Relaxed structures: Fe3RhCo2

One point defect at a time was put into Fe3RhCo2: Fe-on-Co antisite; Rh vacancy. The perfect cell has 24 atoms. Its lattice was held, and the atoms relaxed.

Fe3RhCo2 (P4/mmm), spin-polarized, relaxed in r2SCAN:
{"group": "P4/mmm", "cell": {"a": 2.888, "c": 8.699}, "sites": [["Co", "2h", 0.5, 0.5, 0.1618], ["Fe", "1a", 0, 0, 0], ["Fe", "2g", 0, 0, 0.3196], ["Rh", "1d", 0.5, 0.5, 0.5]]}

A neutral Fe-on-Co antisite in Fe3RhCo2 (P4/mmm), 24-atom cell, spin-polarized, relaxed in r2SCAN:
{"group": "I4mm", "cell": {"a": 5.777, "c": 17.398}, "sites": [["Co", "2a", 0, 0, 0.1689], ["Co", "2a", 0, 0, 0.6689], ["Co", "2a", 0, 0, 0.8309], ["Co", "4b", 0, 0.5, 0.1689], ["Co", "4b", 0, 0.5, 0.3309], ["Fe", "2a", 0, 0, 0.3307], ["Fe", "8c", 0.2495, 0.2495, 0.7499], ["Fe", "8c", 0.2499, 0.2499, 0.9101], ["Fe", "8c", 0.25, 0.25, 0.09], ["Rh", "2a", 0, 0, 0.0003], ["Rh", "2a", 0, 0, 0.5003], ["Rh", "4b", 0, 0.5, 0.0001]]}

A neutral Fe-on-Co antisite in Fe3RhCo2 (P4/mmm), 24-atom cell, spin-polarized, relaxed in PBEsol:
{"group": "I4mm", "cell": {"a": 5.693, "c": 17.269}, "sites": [["Co", "2a", 0, 0, 0.1696], ["Co", "2a", 0, 0, 0.6697], ["Co", "2a", 0, 0, 0.8301], ["Co", "4b", 0, 0.5, 0.1696], ["Co", "4b", 0, 0.5, 0.3302], ["Fe", "2a", 0, 0, 0.33], ["Fe", "8c", 0.2499, 0.2499, 0.5914], ["Fe", "8c", 0.2499, 0.2499, 0.4087], ["Fe", "8c", 0.2499, 0.2499, 0.25], ["Rh", "2a", 0, 0, 0.0001], ["Rh", "2a", 0, 0, 0.5], ["Rh", "4b", 0, 0.5, 0]]}

A neutral Rh vacancy in Fe3RhCo2 (P4/mmm), 24-atom cell, spin-polarized, relaxed in r2SCAN (doubtful: the result may have an error that comes from the set-up or the analysis):
{"group": "I4/mmm", "cell": {"a": 5.777, "c": 17.398}, "sites": [["Co", "4e", 0, 0, 0.1668], ["Co", "4e", 0, 0, 0.3294], ["Co", "8g", 0, 0.5, 0.1682], ["Fe", "8f", 0.25, 0.25, 0.25], ["Fe", "16m", 0.2413, 0.2413, 0.4128], ["Rh", "2a", 0, 0, 0], ["Rh", "4c", 0, 0.5, 0]]}

A neutral Rh vacancy in Fe3RhCo2 (P4/mmm), 24-atom cell, spin-polarized, relaxed in PBEsol (doubtful: the result may have an error that comes from the set-up or the analysis):
{"group": "I4/mmm", "cell": {"a": 5.693, "c": 17.269}, "sites": [["Co", "4e", 0, 0, 0.1655], ["Co", "4e", 0, 0, 0.3278], ["Co", "8g", 0, 0.5, 0.1687], ["Fe", "8f", 0.25, 0.25, 0.25], ["Fe", "16m", 0.2392, 0.2392, 0.4121], ["Rh", "2a", 0, 0, 0], ["Rh", "4c", 0, 0.5, 0]]}
